Relaxed structures: Nb2AlC

A uniaxial stress strained Nb2AlC along [0001]. Positive strain is tensile. Indices refer to the conventional cell of the ordered crystal (P63/mmc). The atoms and the rest of the lattice relaxed, so that the only stress is the imposed one.

Nb2AlC (P63/mmc), +1.2% uniaxial strain along [0001], relaxed in PBEsol (our DFT code):
{"group": "P6_3/mmc", "cell": {"a": 3.081, "c": 14.012}, "sites": [["Al", "2d", "1/3", "2/3", 0.75], ["C", "2a", 0, 0, 0], ["Nb", "4f", "1/3", "2/3", 0.0887]]}

Nb2AlC (P63/mmc), +1.2% uniaxial strain along [0001], relaxed in PBE (VASP):
{"group": "P6_3/mmc", "cell": {"a": 3.106, "c": 14.101}, "sites": [["Al", "2d", "1/3", "2/3", 0.75], ["C", "2a", 0, 0, 0], ["Nb", "4f", "1/3", "2/3", 0.0887]]}

Nb2AlC (P63/mmc), +2.4% uniaxial strain along [0001], relaxed in PBEsol (our DFT code):
{"group": "P6_3/mmc", "cell": {"a": 3.071, "c": 14.178}, "sites": [["Al", "2d", "1/3", "2/3", 0.75], ["C", "2a", 0, 0, 0], ["Nb", "4f", "1/3", "2/3", 0.0884]]}

Nb2AlC (P63/mmc), +2.4% uniaxial strain along [0001], relaxed in PBE (VASP):
{"group": "P6_3/mmc", "cell": {"a": 3.096, "c": 14.268}, "sites": [["Al", "2d", "1/3", "2/3", 0.75], ["C", "2a", 0, 0, 0], ["Nb", "4f", "1/3", "2/3", 0.0884]]}

Nb2AlC (P63/mmc), +3.6% uniaxial strain along [0001], relaxed in PBEsol (our DFT code):
{"group": "P6_3/mmc", "cell": {"a": 3.063, "c": 14.344}, "sites": [["Al", "2d", "1/3", "2/3", 0.75], ["C", "2a", 0, 0, 0], ["Nb", "4f", "1/3", "2/3", 0.088]]}

Nb2AlC (P63/mmc), +3.6% uniaxial strain along [0001], relaxed in PBE (VASP):
{"group": "P6_3/mmc", "cell": {"a": 3.088, "c": 14.435}, "sites": [["Al", "2d", "1/3", "2/3", 0.75], ["C", "2a", 0, 0, 0], ["Nb", "4f", "1/3", "2/3", 0.088]]}

Nb2AlC (P63/mmc), +3.6% uniaxial strain along [0001], relaxed in r2SCAN (our DFT code):
{"group": "P6_3/mmc", "cell": {"a": 3.076, "c": 14.449}, "sites": [["Al", "2d", "1/3", "2/3", 0.75], ["C", "2a", 0, 0, 0], ["Nb", "4f", "1/3", "2/3", 0.0885]]}

Nb2AlC (P63/mmc), +3.6% uniaxial strain along [0001], other dimensions held, relaxed in PBEsol (our DFT code):
{"group": "P6_3/mmc", "cell": {"a": 3.091, "c": 14.344}, "sites": [["Al", "2d", "1/3", "2/3", 0.75], ["C", "2a", 0, 0, 0], ["Nb", "4f", "1/3", "2/3", 0.0873]]}

Nb2AlC (P63/mmc), +3.6% uniaxial strain along [0001], other dimensions held, relaxed in PBE (VASP):
{"group": "P6_3/mmc", "cell": {"a": 3.116, "c": 14.435}, "sites": [["Al", "2d", "1/3", "2/3", 0.75], ["C", "2a", 0, 0, 0], ["Nb", "4f", "1/3", "2/3", 0.0874]]}
